Relaxed structures: TaWMoP3

In TaWMoP3, every P atom was replaced by N or As. Each began in the structure of TaWMoP3, and the atoms and the lattice relaxed within its symmetry.

TaWMoN3 (Amm2), relaxed in PBEsol (VASP):
{"group": "Amm2", "cell": {"a": 2.861, "b": 2.873, "c": 14.938}, "sites": [["Mo", "2a", 0, 0, 0.0032], ["N", "2b", 0.5, 0, 0.2206], ["N", "2b", 0.5, 0, 0.557], ["N", "2b", 0.5, 0, 0.8879], ["Ta", "2a", 0, 0, 0.3335], ["W", "2a", 0, 0, 0.6645]]}

TaWMoAs3 (Amm2), relaxed in PBEsol (VASP):
{"group": "Amm2", "cell": {"a": 3.368, "b": 3.34, "c": 17.393}, "sites": [["As", "2b", 0.5, 0, 0.109], ["As", "2b", 0.5, 0, 0.4451], ["As", "2b", 0.5, 0, 0.7796], ["Mo", "2a", 0, 0, 0.9976], ["Ta", "2a", 0, 0, 0.6669], ["W", "2a", 0, 0, 0.3352]]}

TaWMoAs3 (Amm2), held on the lattice of TaWMoP3, relaxed in r2SCAN (VASP):
{"group": "Amm2", "cell": {"a": 3.219, "b": 3.265, "c": 17.013}, "sites": [["As", "2b", 0.5, 0, 0.2206], ["As", "2b", 0.5, 0, 0.5547], ["As", "2b", 0.5, 0, 0.8913], ["Mo", "2a", 0, 0, 0.0021], ["Ta", "2a", 0, 0, 0.3332], ["W", "2a", 0, 0, 0.6649]]}

TaWMoAs3 (Amm2), held on the lattice of TaWMoP3, relaxed in PBEsol (VASP):
{"group": "Amm2", "cell": {"a": 3.216, "b": 3.238, "c": 16.865}, "sites": [["As", "2b", 0.5, 0, 0.2208], ["As", "2b", 0.5, 0, 0.5544], ["As", "2b", 0.5, 0, 0.8913], ["Mo", "2a", 0, 0, 0.0019], ["Ta", "2a", 0, 0, 0.3333], ["W", "2a", 0, 0, 0.6649]]}
